Crystal record: Ca3HfSn2N6 (C2/m)

This crystal was modelled from CaHfN2 (R-3m) by rearranging the Ca and Hf atoms into a pattern of space group P2/m, then replacing 66.7% of the Hf by Sn in an ordered pattern.

VASP relaxed the cell in r2SCAN, with PBE PAW potentials (N, Ca_sv, Sn_d, Hf_pv), a 520 eV cutoff, Gaussian smearing of 0.02 eV. That geometry also served for the hybrid HSE06 (VASP). A copy was also relaxed with PBEsol (VASP).

Computing times, on virtual CPUs of a shared Intel Xeon server
Method | k-points | One run
r2SCAN (VASP) | 5×5×4 | 4.8 min on 2 CPUs
PBEsol (VASP) | 5×5×4 | 3.8 min on 1 CPU
MS0 (VASP) | 5×5×4 | 4.4 min on 2 CPUs
HSE06 (VASP) | 3×3×3 | 6.3 min on 16 CPUs
One run is the wall time to compute the 12-atom cell from scratch, at fixed geometry with those k-points, plus any analysis of its bands, orbitals and charges, which differs between methods.

A static permittivity above about 25 can be sensitive to the pseudopotential for Hf. Programs then differ by 10 to 40%, and two that agree can share an error.

Property | r2SCAN | HSE06 | PBEsol
Band gap (eV) | 2.06 | 2.74 | 1.56
Formation energy (eV/atom) | −1.001 | n/a | −0.937
Volume per atom (Å³) | 13.13 | n/a | 12.96
Mean static permittivity | n/a | n/a | 35.6
Bulk modulus (GPa) | 164 | n/a | 160
Harmonic-mean electron mass (m_e) | 0.258 | n/a | 0.227

In r2SCAN the gap is direct in this ordered cell; the valence edge is mainly N p; the conduction edge is mainly Sn s, N s and Hf d.

At 0 K, PBEsol finds no imaginary vibration at the zone centre. Its r2SCAN energy of mixing from CaHfN2 and CaSnN2 in the R-3m structure is +51 meV/atom.

{"space_group": "C2/m (No. 12)", "abc_angstrom": [5.714, 9.895, 5.891], "angles": [90, 108.87, 90], "sites": [["N", "8j", 0.2631, 0.3353, 0.2828], ["N", "4i", 0.2571, 0, 0.2833], ["Ca", "4g", 0, 0.1676, 0], ["Ca", "2b", 0, 0.5, 0], ["Hf", "2c", 0, 0, 0.5], ["Sn", "4h", 0, 0.3335, 0.5]]}